Relaxed structures: Ta3WAs4

The Ta and W atoms of Ta3WAs4 were arranged in different patterns on the sites that they share. All patterns used one cell of 16 atoms with 8 of these sites, and the atoms and the lattice relaxed.

Ta3WAs4 (Cm), relaxed in PBEsol (GPAW):
{"group": "Cm", "cell": {"a": 12.23, "b": 6.909, "c": 8.885, "beta": 133.38}, "sites": [["As", "2a", 0.0044, 0.5, 0.569], ["As", "2a", 0.4335, 0.5, 0.9308], ["As", "2a", 0.4337, 0, 0.9289], ["As", "2a", 0.4989, 0.5, 0.5629], ["As", "4b", 0.2425, 0.2497, 0.4257], ["As", "4b", 0.3163, 0.254, 0.0744], ["Ta", "2a", 0.0363, 0.5, 0.3139], ["Ta", "2a", 0.2208, 0, 0.1819], ["Ta", "4b", 0.0289, 0.2512, 0.8167], ["Ta", "4b", 0.2103, 0.2478, 0.6808], ["W", "2a", 0.0397, 0, 0.3179], ["W", "2a", 0.2181, 0.5, 0.1801]]}

Ta3WAs4 (P-1), relaxed in PBEsol (GPAW):
{"group": "P-1", "cell": {"a": 6.89, "b": 7.014, "c": 7.324, "alpha": 76.38, "beta": 62.08, "gamma": 60.66}, "sites": [["As", "2i", 0.002, 0.3128, 0.4304], ["As", "2i", 0.0674, 0.1942, 0.9278], ["As", "2i", 0.4362, 0.8061, 0.0747], ["As", "2i", 0.4983, 0.6837, 0.5668], ["Ta", "2i", 0.038, 0.9909, 0.6843], ["Ta", "2i", 0.278, 0.5078, 0.1827], ["Ta", "2i", 0.4607, 0.0115, 0.3173], ["W", "2i", 0.2203, 0.4929, 0.8177]]}

Ta3WAs4 (Pm), relaxed in r2SCAN (VASP):
{"group": "Pm", "cell": {"a": 6.208, "b": 3.508, "c": 6.415, "beta": 90.4}, "sites": [["As", "1a", 0.3071, 0, 0.9265], ["As", "1a", 0.8118, 0, 0.5709], ["As", "1b", 0.1905, 0.5, 0.4264], ["As", "1b", 0.7033, 0.5, 0.0831], ["Ta", "1a", 0.4898, 0, 0.3183], ["Ta", "1b", 0.0101, 0.5, 0.8208], ["Ta", "1b", 0.5105, 0.5, 0.682], ["W", "1a", 0.9935, 0, 0.1817]]}

Ta3WAs4 (Pm), relaxed in PBEsol (GPAW):
{"group": "Pm", "cell": {"a": 6.123, "b": 3.448, "c": 6.461, "beta": 90.43}, "sites": [["As", "1a", 0.3111, 0, 0.931], ["As", "1a", 0.8155, 0, 0.567], ["As", "1b", 0.1867, 0.5, 0.4301], ["As", "1b", 0.6986, 0.5, 0.0785], ["Ta", "1a", 0.49, 0, 0.3172], ["Ta", "1b", 0.0099, 0.5, 0.8195], ["Ta", "1b", 0.5111, 0.5, 0.6836], ["W", "1a", 0.9938, 0, 0.1827]]}
